Relaxed structures: TiW3

In TiW3, every W atom was replaced by Nb or Mo. Each began in the structure of TiW3, and the atoms and the lattice relaxed within its symmetry.

TiW3 (Fm-3m), relaxed in LDA (GPAW):
{"group": "Fm-3m", "cell": {"a": 6.234}, "sites": [["Ti", "4a", 0, 0, 0], ["W", "4b", 0, 0, 0.5], ["W", "8c", 0.25, 0.25, 0.25]]}

TiW3 (Fm-3m), relaxed in r2SCAN-L (VASP):
{"group": "Fm-3m", "cell": {"a": 6.344}, "sites": [["Ti", "4a", 0, 0, 0], ["W", "4b", 0, 0, 0.5], ["W", "8c", 0.25, 0.25, 0.25]]}

TiNb3 (Fm-3m), relaxed in LDA (GPAW):
{"group": "Fm-3m", "cell": {"a": 6.44}, "sites": [["Nb", "4b", 0, 0, 0.5], ["Nb", "8c", 0.25, 0.25, 0.25], ["Ti", "4a", 0, 0, 0]]}

TiNb3 (Fm-3m), relaxed in r2SCAN-L (VASP):
{"group": "Fm-3m", "cell": {"a": 6.585}, "sites": [["Nb", "4b", 0, 0, 0.5], ["Nb", "8c", 0.25, 0.25, 0.25], ["Ti", "4a", 0, 0, 0]]}

TiMo3 (Fm-3m), relaxed in r2SCAN-L (VASP):
{"group": "Fm-3m", "cell": {"a": 6.313}, "sites": [["Mo", "4b", 0, 0, 0.5], ["Mo", "8c", 0.25, 0.25, 0.25], ["Ti", "4a", 0, 0, 0]]}

TiNb3 (Fm-3m), held on the lattice of TiW3, relaxed in r2SCAN (VASP):
{"group": "Fm-3m", "cell": {"a": 6.328}, "sites": [["Nb", "4b", 0, 0, 0.5], ["Nb", "8c", 0.25, 0.25, 0.25], ["Ti", "4a", 0, 0, 0]]}

TiNb3 (Fm-3m), held on the lattice of TiW3, relaxed in PBEsol (VASP):
{"group": "Fm-3m", "cell": {"a": 6.286}, "sites": [["Nb", "4b", 0, 0, 0.5], ["Nb", "8c", 0.25, 0.25, 0.25], ["Ti", "4a", 0, 0, 0]]}

TiNb3 (Fm-3m), held on the lattice of TiW3, relaxed in LDA (GPAW):
{"group": "Fm-3m", "cell": {"a": 6.234}, "sites": [["Nb", "4b", 0, 0, 0.5], ["Nb", "8c", 0.25, 0.25, 0.25], ["Ti", "4a", 0, 0, 0]]}

TiNb3 (Fm-3m), held on the lattice of TiW3, relaxed in r2SCAN-L (VASP):
{"group": "Fm-3m", "cell": {"a": 6.344}, "sites": [["Nb", "4b", 0, 0, 0.5], ["Nb", "8c", 0.25, 0.25, 0.25], ["Ti", "4a", 0, 0, 0]]}
